Relaxed structures: GeSn4

In GeSn4, one Sn atom in 24 (site 3 of 4) was replaced by Al or As. All runs used one cell of 30 atoms, in which the atoms and the lattice relaxed.

GeSn4 (C2/m), relaxed in PBEsol:
{"group": "C2/m", "cell": {"a": 7.8, "b": 4.512, "c": 18.605, "beta": 98.12}, "sites": [["Ge", "4i", 0.0751, 0, 0.2245], ["Sn", "4i", 0.0251, 0.5, 0.5765], ["Sn", "4i", 0.1226, 0, 0.3684], ["Sn", "4i", 0.1761, 0.5, 0.0274], ["Sn", "4i", 0.2268, 0.5, 0.1813]]}

Al substituting for Sn (site 3 of 4) in GeSn4 (C2/m), 1 in 24, relaxed in PBEsol:
30
Lattice="0.0022 -7.7632 -0.0002 -6.7199 -3.8797 -0.0005 -2.2409 -1.2938 -18.3966" pbc="T T T"
Sn -6.719 -11.643 -17.886
Sn -4.479 -7.763 -17.885
Sn -2.242 -3.882 -17.891
Sn -4.478 -7.762 -15.053
Sn -6.72 -3.879 -15.053
Sn -2.24 -3.881 -15.057
Ge -6.72 -9.055 -14.247
Ge -4.48 -5.175 -14.247
Ge -2.241 -1.295 -14.246
Sn -6.719 -9.026 -11.598
Sn -4.504 -5.189 -11.598
Sn -2.215 -1.308 -11.598
Sn -2.24 -6.47 -10.568
Sn -4.482 -2.587 -10.568
Sn -6.72 -6.468 -10.473
Al -6.719 -6.467 -7.809
Sn -2.238 -6.469 -7.751
Sn -4.479 -2.586 -7.751
Sn -4.583 -7.702 -6.826
Sn -6.72 -4.001 -6.826
Sn -2.136 -3.821 -6.826
Ge -6.717 -11.636 -4.179
Ge -4.472 -7.765 -4.179
Ge -2.245 -3.884 -4.178
Sn -6.719 -9.048 -3.362
Sn -4.486 -5.178 -3.36
Sn -2.234 -1.297 -3.362
Sn -6.718 -9.057 -0.529
Sn -2.239 -9.055 -0.529
Sn -4.477 -5.173 -0.527

As substituting for Sn (site 3 of 4) in GeSn4 (C2/m), 1 in 24, relaxed in PBEsol:
30
Lattice="-0.0069 -7.7811 0.0029 -6.749 -3.8965 0.0058 -2.2379 -1.292 -18.4128" pbc="T T T"
Sn -6.745 -11.666 -17.885
Sn -4.488 -7.782 -17.888
Sn -2.246 -3.889 -17.919
Sn -6.749 -11.662 -15.051
Sn -4.487 -7.786 -15.053
Sn -2.254 -3.894 -15.075
Ge -6.745 -9.057 -14.26
Ge -4.507 -5.195 -14.264
Ge -2.222 -1.305 -14.266
Sn -6.747 -9.058 -11.604
Sn -4.505 -5.193 -11.61
Sn -2.224 -1.306 -11.61
Sn -4.497 -10.371 -10.637
Sn -2.243 -6.482 -10.64
Sn -6.735 -6.481 -10.511
As -6.749 -6.489 -7.776
Sn -2.252 -6.485 -7.833
Sn -4.497 -2.596 -7.833
Sn -4.565 -7.742 -6.797
Sn -6.742 -3.971 -6.797
Sn -2.181 -3.851 -6.8
Ge -4.532 -7.766 -4.141
Ge -6.746 -3.93 -4.141
Ge -2.225 -3.877 -4.146
Sn -6.75 -9.102 -3.342
Sn -2.27 -9.068 -3.345
Sn -4.481 -5.18 -3.331
Sn -6.757 -9.095 -0.506
Sn -2.268 -9.078 -0.509
Sn -4.497 -5.189 -0.492
